Relaxed structures: CdCrTe2

In CdCrTe2, every Cr atom was replaced by Zn or Hg. Each began in the structure of CdCrTe2, and the atoms and the lattice relaxed within its symmetry.

CdCrTe2 (R3m), spin-polarized, relaxed in r2SCAN (VASP):
{"group": "R3m", "cell": {"a": 4.508, "c": 22.361}, "sites": [["Cd", "3a", 0, 0, 0.0017], ["Cr", "3a", 0, 0, 0.4989], ["Te", "3a", 0, 0, 0.1287], ["Te", "3a", 0, 0, 0.6207]]}

CdZnTe2 (R3m), held on the lattice of CdCrTe2, relaxed in PBEsol (GPAW):
{"group": "R3m", "cell": {"a": 4.449, "c": 21.809}, "sites": [["Cd", "3a", 0, 0, 0.9987], ["Te", "3a", 0, 0, 0.3801], ["Te", "3a", 0, 0, 0.8704], ["Zn", "3a", 0, 0, 0.5007]]}
